Relaxed structures: W2SSe3

In W2SSe3, every W atom was replaced by Nb, Mo or Re. Each began in the structure of W2SSe3, and the atoms and the lattice relaxed within its symmetry.

Re2SSe3 (P-6m2), held on the lattice of W2SSe3, spin-polarized, relaxed in PBE+D3(BJ) (VASP):
{"group": "P-6m2", "cell": {"a": 3.247, "c": 25.26}, "sites": [["Re", "1a", 0, 0, 0], ["Re", "1b", 0, 0, 0.5], ["Re", "2h", "1/3", "2/3", 0.2448], ["S", "2g", 0, 0, 0.1872], ["Se", "2g", 0, 0, 0.3148], ["Se", "2h", "1/3", "2/3", 0.0675], ["Se", "2h", "1/3", "2/3", 0.4325]]}
